La2YO2 (I4/mmm)

This crystal was modelled from La2BiO2 (I4/mmm) by replacing Bi by Y.

Our DFT code relaxed the cell in r2SCAN, with our DFT code's soft PAW datasets, plane waves to 500 eV, Gaussian smearing of 0.1 eV. A copy was also relaxed with the hybrid HSE06 (our DFT code), PBEsol (our DFT code) and the machine-learned potential MACE-MPA-0.

Computing times, on virtual CPUs of a shared AMD EPYC server
Method | k-points | One run
r2SCAN (our DFT code) | 10×10×10 | 46 s on 1 CPU
r2SCAN (VASP) | 10×10×10 | not given
PBEsol (our DFT code) | 10×10×10 | 34 s on 1 CPU
r2SCAN (our DFT code, second run) | 10×10×10 | 34 s on 1 CPU
HSE06 (our DFT code) | 8×8×8 | 31 s on 8 CPUs
MACE-MPA-0 | n/a | under 1 s on 1 CPU
One run is the wall time to compute the 5-atom cell from scratch, at fixed geometry with those k-points, plus any analysis of its bands, orbitals and charges, which differs between methods.

The cell's proportions changed by 24% as it relaxed. HSE06 tends to make a metal's bands too wide and its moments too large, so a GGA is often nearer to measurement. The density of states is a broadened average over interpolated bands, and can be 20% or more from the value at the Fermi level itself.

Method | Formation energy (eV/atom) | Volume per atom (Å³) | Bulk modulus (GPa) | Density of states at E_F (states/eV per atom)
r2SCAN | −2.264 | 29.46 | n/a | 1.03
HSE06 | −2.184 | 29.37 | n/a | 0.76
PBEsol | −2.080 | 27.99 | n/a | 1.49
MACE-MPA-0 | n/a | 28.50 | 33 | n/a

It has no band gap in r2SCAN. It has none in HSE06 either.

At 0 K, MACE-MPA-0 finds no imaginary vibration in a supercell of 80 atoms.

The crystal is tetragonal (I4/mmm). Its primitive cell in POSCAR format:
La2YO2
1.0
0 -4.0517 0
-4.0517 0 0
2.0258 -2.0258 -8.9742
O La Y
2 2 1
Direct
0.75 0.75 0.5
0.25 0.25 0.5
0.318 0.682 0.3639
0.682 0.318 0.6361
0 0 0